Relaxed structures: Mn3ZnF8

A uniaxial stress strained Mn3ZnF8 along [001]. Positive strain is tensile. The atoms and the rest of the lattice relaxed, so that the only stress is the imposed one.

Mn3ZnF8 (P-42m), -2.4% uniaxial strain along [001], spin-polarized, relaxed in PBEsol (GPAW):
{"group": "P-42m", "cell": {"a": 5.207, "c": 5.047}, "sites": [["F", "4n", 0.2078, 0.2078, 0.7161], ["F", "4n", 0.2868, 0.2868, 0.226], ["Mn", "1a", 0, 0, 0], ["Mn", "2f", 0, 0.5, 0.5], ["Zn", "1d", 0.5, 0.5, 0]]}

Mn3ZnF8 (P-42m), -1.2% uniaxial strain along [001], spin-polarized, relaxed in PBEsol (GPAW):
{"group": "P-42m", "cell": {"a": 5.186, "c": 5.109}, "sites": [["F", "4n", 0.2082, 0.2082, 0.7142], ["F", "4n", 0.2854, 0.2854, 0.223], ["Mn", "1a", 0, 0, 0], ["Mn", "2f", 0, 0.5, 0.5], ["Zn", "1d", 0.5, 0.5, 0]]}

Mn3ZnF8 (P-42m), +1.2% uniaxial strain along [001], spin-polarized, relaxed in PBEsol (GPAW):
{"group": "P-42m", "cell": {"a": 5.147, "c": 5.233}, "sites": [["F", "4n", 0.2096, 0.2096, 0.7084], ["F", "4n", 0.2818, 0.2818, 0.2141], ["Mn", "1a", 0, 0, 0], ["Mn", "2f", 0, 0.5, 0.5], ["Zn", "1d", 0.5, 0.5, 0]]}

Mn3ZnF8 (P-42m), +2.4% uniaxial strain along [001], spin-polarized, relaxed in PBEsol (GPAW):
{"group": "P-42m", "cell": {"a": 5.129, "c": 5.295}, "sites": [["F", "4n", 0.2125, 0.2125, 0.7027], ["F", "4n", 0.2776, 0.2776, 0.2051], ["Mn", "1a", 0, 0, 0], ["Mn", "2f", 0, 0.5, 0.5], ["Zn", "1d", 0.5, 0.5, 0]]}

Mn3ZnF8 (P-42m), +2.4% uniaxial strain along [001], other dimensions held, spin-polarized, relaxed in PBEsol (GPAW):
{"group": "P-42m", "cell": {"a": 5.166, "c": 5.295}, "sites": [["F", "4n", 0.2108, 0.2108, 0.7021], ["F", "4n", 0.2789, 0.2789, 0.2056], ["Mn", "1a", 0, 0, 0], ["Mn", "2f", 0, 0.5, 0.5], ["Zn", "1d", 0.5, 0.5, 0]]}
